Relaxed structures: SbVTe4

Films of SbVTe4 with (100) faces were cut to different thicknesses. Each has the bulk's composition, and bare surfaces. Indices refer to the conventional cell of the ordered crystal (Pmn21). The in-plane lattice was held at the bulk's, and all atoms relaxed.

The (100) surface of SbVTe4 (Pmn21), 3.6 Å film, relaxed in PBEsol (GPAW):
12
Lattice="6.2983 0 0 0 14.1888 0 0 0 14.8033" pbc="T T F"
Te 4.696 6.133 4.541
Te 1.769 8.279 5.4
V 6.145 7.066 6.337
Sb 3.22 6.439 6.98
Te 5.902 12.302 6.95
Te 1.466 1.706 7.252
Te 4.832 8.801 7.552
Sb 3.078 13.533 7.824
Te 0.396 5.207 7.853
V 0.154 14.16 8.467
Te 4.529 1.185 9.403
Te 1.603 13.227 10.263

The (100) surface of SbVTe4 (Pmn21), 5.4 Å film, relaxed in PBEsol (GPAW):
18
Lattice="6.2983 0 0 0 14.1888 0 0 0 16.6066" pbc="T T F"
Te 2.064 7.274 5.516
Te 4.69 5.071 6.011
Te 0.527 1.795 6.138
Sb 3.261 0.791 6.257
Te 5.37 12.624 6.941
V 0.247 6.487 6.954
V 5.933 0.669 8.303
Te 4.155 2.672 8.303
Te 1.203 4.529 8.303
Sb 3.262 6.589 8.303
Te 5.628 8.485 8.303
Te 1.99 13.459 8.303
V 0.247 6.487 9.652
Te 5.37 12.624 9.666
Sb 3.261 0.791 10.349
Te 0.527 1.795 10.468
Te 4.69 5.071 10.596
Te 2.064 7.274 11.09

The (100) surface of SbVTe4 (Pmn21), 7.2 Å film, relaxed in PBEsol (GPAW):
24
Lattice="6.2983 0 0 0 14.1888 0 0 0 18.4099" pbc="T T F"
Te 2.23 7.123 4.862
Te 4.972 5.533 6.016
Sb 2.511 13.93 6.073
Te 5.014 12.679 6.469
V 0.708 6.771 6.713
Te 0.541 1.972 7.19
Te 3.662 1.838 7.556
Te 0.033 8.886 7.846
Sb 3.482 7.189 7.921
Te 1.577 5.058 8.373
Te 1.411 12.74 8.388
V 5.578 0.128 8.527
V 0.72 7.223 9.883
Te 4.887 5.645 10.022
Te 4.722 12.152 10.037
Sb 2.816 0.094 10.489
Te 6.266 1.791 10.564
Te 2.636 8.932 10.854
Te 5.757 9.067 11.22
V 5.59 13.866 11.697
Te 1.285 5.585 11.941
Sb 3.788 6.836 12.337
Te 1.327 12.627 12.394
Te 4.068 0.029 13.548
